Computed properties of Na8Mo2N4SO3 (P1)

This crystal was modelled from Na4MoN2O2 (P-1) by replacing 25% of the O by S in an ordered pattern.

VASP relaxed the cell in HSE06, with PBE PAW potentials (N, O, Na_pv, S, Mo_sv), a 520 eV cutoff, Gaussian smearing of 0.02 eV, 25% exact exchange screened at 0.2 1/Å, and energies, forces and stresses corrected to twice the k-points along each axis by r2SCAN's change. A copy was also relaxed with r2SCAN (VASP).

Computing times, on virtual CPUs of a shared Intel Xeon server
Method | k-points | One run
HSE06 (VASP) | 2×2×2 | not given
r2SCAN (VASP) | 4×4×3 | not given
PBEsol+DMFT (w2dynamics) | 6×6×4 | 25 min on 16 CPUs
One run is the wall time to compute the 18-atom cell from scratch, at fixed geometry with those k-points, plus any analysis of its bands, orbitals and charges, which differs between methods. Semilocal runs correct the energies, forces and stresses of HSE06 (VASP) for a coarse k-mesh, and a single run's time leaves them out. DMFT's k-points and times are for primitive cells, which can have fewer atoms, and one run covers its bands and all the iterations of its loop.

The formation energy's elemental references include the S8 molecule. The HSE06 k-mesh is coarse, which can put its gap about 0.1 eV off.

The crystal is triclinic (P1). Its primitive cell in POSCAR format:
Na8Mo2N4SO3
1.0
6.1575 0.1903 -0.1936
2.409 5.7239 -0.1354
2.6894 0.0993 8.3597
N S O Na Mo
4 1 3 8 2
Direct
0.2213 0.9664 0.6255
0.7962 0.0414 0.3632
0.3348 0.4267 0.3341
0.6698 0.5782 0.6475
0.1506 0.5079 0.8241
0.8147 0.4776 0.2016
0.3477 0.8734 0.9439
0.6758 0.1338 0.0527
0.0031 0.2749 0.4452
0.0048 0.7381 0.5432
0.1034 0.7338 0.1608
0.8714 0.252 0.8178
0.2585 0.223 0.065
0.7085 0.7648 0.0016
0.4462 0.2212 0.5826
0.5735 0.7659 0.3992
0.3667 0.7493 0.7553
0.6527 0.2716 0.2367

Band gap (eV): HSE06 gives 3.43, r2SCAN gives 2.68
Formation energy (eV/atom): HSE06 gives −1.019, r2SCAN gives −1.179
Volume per atom (Å³): HSE06 gives 16.32, r2SCAN gives 16.06

In HSE06 the gap is indirect; the valence edge is mainly N p. Dynamical mean-field theory (PBEsol+DMFT in w2dynamics; U = 3.7 eV and J = 0.53 eV on Mo d; a static U of 6 eV on N p and 8 eV on O p and 3 eV on S p) describes the paramagnet at 600 K. Such results depend on U and J, and a gap is typically 0.6 eV off. The paramagnet is an insulator, whose states are 3% Mo d just below the gap and 55% just above. It has a gap of about 3.1 eV and no large unscreened d moment.

At 0 K, the machine-learned potential PET-MAD-S 1.6 finds no imaginary vibration at the zone centre.